Relaxed structures: In4AlP2As3

Films of In4AlP2As3 with (100) faces were cut to different thicknesses. Each has the bulk's composition, and bare surfaces. Indices refer to the conventional cell of the ordered crystal (C2). On the tetragonal axes of the simpler crystal in which P and As aren't told apart, (100) is of the type {100}. The in-plane lattice was held at the bulk's, and all atoms relaxed.

The (100) surface of In4AlP2As3 (C2), 4.7 Å film, relaxed in PBEsol (GPAW):
10
Lattice="5.9103 0 0 0 9.3299 0 0 0 16.8357" pbc="T T F"
As 5.351 3.878 6.503
In 3.555 1.684 6.825
P 1.498 3.197 7.453
In 5.5 6.61 7.59
Al 3.215 4.645 8.418
As 4.869 9.31 8.418
In 5.5 2.681 9.245
P 1.498 6.094 9.382
In 3.555 7.607 10.011
As 5.351 5.413 10.332

The (100) surface of In4AlP2As3 (C2), 9.4 Å film, relaxed in PBEsol (GPAW):
20
Lattice="5.9103 0 0 0 9.3299 0 0 0 21.513" pbc="T T F"
In 3.513 2.346 6.166
As 5.313 4.832 6.861
P 1.305 3.493 7.498
As 4.55 0.016 8.012
In 0.001 7.103 8.071
Al 3.202 4.659 8.585
In 0.211 1.846 9.142
P 2.022 6.51 9.486
In 3.389 8.545 10.273
As 4.569 3.625 10.357
As 1.614 0.981 11.156
In 0.434 5.391 11.24
P 4.977 7.427 12.027
In 3.166 2.76 12.371
Al 0.247 9.277 12.928
In 2.956 6.833 13.442
As 1.595 4.59 13.501
P 4.26 1.113 14.015
As 2.357 9.104 14.652
In 0.558 2.26 15.347

The (100) surface of In4AlP2As3 (C2), 14.0 Å film, relaxed in PBEsol (GPAW):
30
Lattice="5.9103 0 0 0 9.3299 0 0 0 26.1903" pbc="T T F"
In 3.534 2.28 6.152
As 5.318 4.769 6.824
P 1.298 3.425 7.496
In 5.884 7.095 7.962
As 4.613 0.058 8.066
Al 3.165 4.628 8.537
In 0.264 1.865 9.276
P 1.994 6.517 9.38
In 3.367 8.492 10.237
As 4.55 3.677 10.327
In 0.303 5.582 11.136
As 1.673 0.866 11.283
P 4.849 7.554 12.107
In 3.264 2.657 12.339
As 1.734 4.626 13.095
Al 0.247 9.291 13.095
In 3.264 6.594 13.852
P 4.849 1.697 14.083
As 1.673 8.386 14.908
In 0.303 3.67 15.054
As 4.55 5.574 15.864
In 3.367 0.76 15.953
P 1.994 2.734 16.81
In 0.264 7.387 16.914
Al 3.165 4.624 17.653
As 4.613 9.193 18.124
In 5.884 2.157 18.229
P 1.298 5.827 18.694
As 5.318 4.482 19.366
In 3.534 6.972 20.039

The (100) surface of In4AlP2As3 (C2), 18.7 Å film, relaxed in PBEsol (GPAW):
40
Lattice="5.9103 0 0 0 9.3299 0 0 0 30.8676" pbc="T T F"
In 3.542 2.257 6.163
As 5.33 4.766 6.8
P 1.309 3.42 7.482
In 5.879 7.084 7.957
As 4.595 0.036 8.089
Al 3.179 4.631 8.517
In 0.266 1.852 9.253
P 1.994 6.511 9.367
As 4.576 3.685 10.3
In 3.357 8.468 10.272
In 0.335 5.576 11.148
As 1.658 0.867 11.273
P 4.835 7.506 12.139
In 3.247 2.687 12.283
As 1.761 4.649 13.127
Al 0.218 9.268 13.068
P 4.817 1.699 14.019
In 3.314 6.579 13.976
As 1.668 8.413 14.876
In 0.27 3.626 15.008
In 3.225 0.941 15.86
As 4.623 5.483 15.992
P 1.862 2.868 16.848
In 0.359 7.318 16.891
As 4.716 9.248 17.741
Al 3.173 4.629 17.8
In 0.292 1.88 18.584
P 1.88 6.391 18.729
As 4.613 3.7 19.594
In 3.29 8.321 19.719
As 1.62 0.882 20.567
In 0.402 5.429 20.596
P 4.949 7.386 21.5
In 3.221 2.715 21.614
Al 0.224 9.266 22.35
As 1.64 4.531 22.779
In 2.924 6.813 22.911
P 4.264 1.147 23.386
As 2.375 9.131 24.068
In 0.587 2.31 24.705
